Relaxed structures: Mo2N

One point defect at a time was put into Mo2N: N vacancy; Mo vacancy (14-fold site). The perfect cell has 24 atoms. Its lattice was held, and the atoms relaxed.

Mo2N (Pmmn), relaxed in r2SCAN (VASP):
{"group": "Pmmn", "origin": 2, "cell": {"a": 2.887, "b": 4.191, "c": 5.951}, "sites": [["Mo", "2a", 0.25, 0.25, 0.1165], ["Mo", "2a", 0.25, 0.25, 0.6647], ["N", "2b", 0.25, 0.75, 0.6208]]}

Mo2N (Pmmn), relaxed in PBEsol (VASP):
{"group": "Pmmn", "origin": 2, "cell": {"a": 2.874, "b": 4.166, "c": 5.893}, "sites": [["Mo", "2a", 0.25, 0.25, 0.117], ["Mo", "2a", 0.25, 0.25, 0.6609], ["N", "2b", 0.25, 0.75, 0.622]]}

A neutral N vacancy in Mo2N (Pmmn), 24-atom cell, relaxed in r2SCAN (VASP):
{"group": "Fmm2", "cell": {"a": 8.382, "b": 11.55, "c": 11.902}, "sites": [["Mo", "8b", 0.25, 0.25, 0.0821], ["Mo", "8b", 0.25, 0.25, 0.3071], ["Mo", "8c", 0, 0.1189, 0.929], ["Mo", "8c", 0, 0.1227, 0.1861], ["Mo", "8c", 0, 0.1235, 0.4158], ["Mo", "8c", 0, 0.1238, 0.6928], ["Mo", "8d", 0.2448, 0, 0.0767], ["Mo", "8d", 0.2467, 0, 0.8087], ["N", "4a", 0, 0, 0.5631], ["N", "8c", 0, 0.2496, 0.5606], ["N", "16e", 0.2496, 0.1253, 0.4395]]}

A neutral N vacancy in Mo2N (Pmmn), 24-atom cell, relaxed in PBEsol (VASP):
{"group": "Fmm2", "cell": {"a": 8.332, "b": 11.498, "c": 11.786}, "sites": [["Mo", "8b", 0.25, 0.25, 0.08], ["Mo", "8b", 0.25, 0.25, 0.3073], ["Mo", "8c", 0, 0.1197, 0.9302], ["Mo", "8c", 0, 0.1227, 0.1863], ["Mo", "8c", 0, 0.1237, 0.4182], ["Mo", "8c", 0, 0.1242, 0.6926], ["Mo", "8d", 0.2451, 0, 0.0751], ["Mo", "8d", 0.2474, 0, 0.8092], ["N", "4a", 0, 0, 0.5634], ["N", "8c", 0, 0.2496, 0.5611], ["N", "16e", 0.2497, 0.1254, 0.439]]}

A neutral Mo vacancy (14-fold site) in Mo2N (Pmmn), 24-atom cell, relaxed in r2SCAN (VASP):
{"group": "Fmm2", "cell": {"a": 8.382, "b": 11.55, "c": 11.902}, "sites": [["Mo", "4a", 0, 0, 0.3258], ["Mo", "4a", 0, 0, 0.5571], ["Mo", "4a", 0, 0, 0.8397], ["Mo", "8c", 0, 0.2484, 0.0603], ["Mo", "8c", 0, 0.2489, 0.8319], ["Mo", "16e", 0.2457, 0.1235, 0.1665], ["Mo", "16e", 0.2497, 0.1237, 0.4404], ["N", "8b", 0.25, 0.25, 0.3125], ["N", "8c", 0, 0.1214, 0.6915], ["N", "8c", 0, 0.129, 0.1922], ["N", "8d", 0.2496, 0, 0.8074]]}

A neutral Mo vacancy (14-fold site) in Mo2N (Pmmn), 24-atom cell, relaxed in PBEsol (VASP):
{"group": "Fmm2", "cell": {"a": 8.332, "b": 11.498, "c": 11.786}, "sites": [["Mo", "4a", 0, 0, 0.3232], ["Mo", "4a", 0, 0, 0.558], ["Mo", "4a", 0, 0, 0.8392], ["Mo", "8c", 0, 0.2488, 0.06], ["Mo", "8c", 0, 0.2489, 0.8296], ["Mo", "16e", 0.2459, 0.1244, 0.1689], ["Mo", "16e", 0.2487, 0.1244, 0.4403], ["N", "8b", 0.25, 0.25, 0.3125], ["N", "8c", 0, 0.121, 0.6913], ["N", "8c", 0, 0.128, 0.1905], ["N", "8d", 0.2484, 0, 0.8082]]}
